Crystal record: NbW2CN2 (P-6m2)

The starting structure is that of WN (P-6m2), with 1/3 of the N replaced by C and 1/3 of the W replaced by Nb in one ordered arrangement.

How was it computed?
We optimised the atoms and lattice with plane-wave LDA in VASP, keeping the symmetry. For comparison we relaxed it with the machine-learned potential PET-MAD-S 1.6.

Computing times, on virtual CPUs of a shared server
Method | k-points | One run
LDA (VASP) | 16×16×5 | 1.9 min on 1 CPU
PET-MAD-S 1.6 | n/a | under 1 s on 1 CPU
One run is the wall time to compute the 6-atom cell from scratch, at fixed geometry with those k-points, plus any analysis of its bands, orbitals and charges, which differs between methods.

The density of states is a broadened average over interpolated bands, and can be 20% or more from the value at the Fermi level itself. The formation energy's elemental references include diamond-cubic C.

Where are the atoms?
data_NbW2CN2
_symmetry_space_group_name_H-M 'P-6m2'
_symmetry_Int_Tables_number 187
_cell_length_a 2.888
_cell_length_b 2.888
_cell_length_c 8.471
_cell_angle_alpha 90
_cell_angle_beta 90
_cell_angle_gamma 120
loop_
_atom_site_label
_atom_site_fract_x
_atom_site_fract_y
_atom_site_fract_z
C1 0.6667 0.3333 0
N1 0.6667 0.3333 0.3284
Nb1 0 0 0.5
W1 0 0 0.1647

What is known of its stability?
At 0 K, LDA finds no imaginary vibration at the zone centre.

What does the calculation predict?
Property | LDA | PET-MAD-S 1.6
Formation energy (eV/atom) | −0.855 | −0.609
Volume per atom (Å³) | 10.20 | 10.53
Bulk modulus (GPa) | 402 | 283
Density of states at E_F (states/eV per atom) | 0.29 | n/a
Shear modulus (GPa) | 259 | 169
Highest phonon at Γ (cm⁻¹) | 712 | 549

It has no band gap in LDA, and the states at the Fermi level are mainly W d and Nb d.